Relaxed structures: TaRh2Ni

One point defect at a time was put into TaRh2Ni: Rh-on-Ta antisite; H interstitial. The perfect cell has 32 atoms. Its lattice was held, and the atoms relaxed.

A neutral Rh-on-Ta antisite in TaRh2Ni (P4/mmm), 32-atom cell, spin-polarized, relaxed in r2SCAN:
{"group": "I4/mmm", "cell": {"a": 7.705, "c": 14.762}, "sites": [["Ni", "8f", 0.25, 0.25, 0.25], ["Ni", "8h", 0.2468, 0.2468, 0], ["Rh", "2a", 0, 0, 0], ["Rh", "16n", 0, 0.2496, 0.3759], ["Rh", "16n", 0, 0.2496, 0.1259], ["Ta", "2b", 0, 0, 0.5], ["Ta", "4c", 0, 0.5, 0], ["Ta", "4d", 0, 0.5, 0.25], ["Ta", "4e", 0, 0, 0.2509]]}

A neutral Rh-on-Ta antisite in TaRh2Ni (P4/mmm), 32-atom cell, spin-polarized, relaxed in PBEsol:
{"group": "I4/mmm", "cell": {"a": 7.661, "c": 14.748}, "sites": [["Ni", "8f", 0.25, 0.25, 0.25], ["Ni", "8h", 0.247, 0.247, 0], ["Rh", "2a", 0, 0, 0], ["Rh", "16n", 0, 0.2492, 0.1254], ["Rh", "16n", 0, 0.2497, 0.3755], ["Ta", "2b", 0, 0, 0.5], ["Ta", "4c", 0, 0.5, 0], ["Ta", "4d", 0, 0.5, 0.25], ["Ta", "4e", 0, 0, 0.2506]]}

A neutral H interstitial in TaRh2Ni (P4/mmm), 32-atom cell, relaxed in r2SCAN:
{"group": "I4/mmm", "cell": {"a": 7.705, "c": 14.762}, "sites": [["H", "2a", 0, 0, 0], ["Ni", "4e", 0, 0, 0.1262], ["Ni", "4e", 0, 0, 0.3747], ["Ni", "8g", 0, 0.5, 0.1252], ["Rh", "8i", 0, 0.2525, 0], ["Rh", "8j", 0, 0.2498, 0.5], ["Rh", "16n", 0, 0.25, 0.2494], ["Ta", "16m", 0.2479, 0.2479, 0.3744]]}

A neutral H interstitial in TaRh2Ni (P4/mmm), 32-atom cell, relaxed in PBEsol:
{"group": "I4/mmm", "cell": {"a": 7.661, "c": 14.748}, "sites": [["H", "2a", 0, 0, 0], ["Ni", "4e", 0, 0, 0.1264], ["Ni", "4e", 0, 0, 0.3747], ["Ni", "8g", 0, 0.5, 0.1252], ["Rh", "8i", 0, 0.2529, 0], ["Rh", "8j", 0, 0.2496, 0.5], ["Rh", "16n", 0, 0.25, 0.2495], ["Ta", "16m", 0.2481, 0.2481, 0.3744]]}
